Ba4Tl3InBiAs3 (Cm)

Ba4Tl3InBiAs3 was derived from BaTlSb (P63mc) by replacing 25% of the Tl by In in an ordered pattern, then replacing Sb by As, then replacing 25% of the As by Bi in an ordered pattern.

PBEsol: plane-wave DFT, gave the structure
HSE06: hybrid DFT, at the PBEsol geometry
MACE-MPA-0+D3(BJ): machine-learned potential, relaxed for itself

Computing times, on virtual CPUs of a shared AMD EPYC server
Method | k-points | One run
PBEsol | 6×4×6 | 3.2 min on 1 CPU
r2SCAN | 6×4×6 | 86 s on 2 CPUs
HSE06 | 3×2×3 | 71 s on 2 CPUs
MACE-MPA-0+D3(BJ) | n/a | under 1 s on 1 CPU
One run is the wall time to compute the 12-atom cell from scratch, at fixed geometry with those k-points, plus any analysis of its bands, orbitals and charges, which differs between methods.

Spin-orbit coupling is left out of the properties listed below, though the crystal holds Bi and Tl.

The crystal is monoclinic (Cm). Its primitive cell in fractional coordinates:
a, b, c = 4.653, 8.103, 11.798 Å; α, β, γ = 109.88°, 101.37°, 90°
Bi 0.8367 0.1664 0.6734
As 0.3348 0.6718 0.6696
As 0.0848 0.7509 0.1696
As 0.5871 0.2543 0.1743
Ba 0.0059 0.3359 0.0117
Ba 0.5054 0.8446 0.0107
Ba 0.2454 0.8991 0.4908
Ba 0.7499 0.4278 0.4998
In 0.8922 0.8744 0.7844
Tl 0.399 0.4177 0.798
Tl 0.6408 0.6411 0.2815
Tl 0.1447 0.1427 0.2894

At 0 K, PBEsol finds no imaginary vibration at the zone centre. Its PBEsol energy of mixing from Ba4Tl3InAs4 and Ba4Tl3InBi4 in the Cm structure is +9 meV/atom.

Band gap (eV): PBEsol gives 0.77, HSE06 gives 1.10
Formation energy (eV/atom): PBEsol gives −0.697, MACE-MPA-0+D3(BJ) gives −0.646
Volume per atom (Å³): PBEsol gives 34.08, MACE-MPA-0+D3(BJ) gives 34.52
Bulk modulus (GPa): PBEsol gives 34, MACE-MPA-0+D3(BJ) gives 33
Harmonic-mean hole mass (m_e): PBEsol gives 0.51
Shear modulus (GPa): PBEsol gives 18, MACE-MPA-0+D3(BJ) gives 18

In PBEsol the gap is indirect.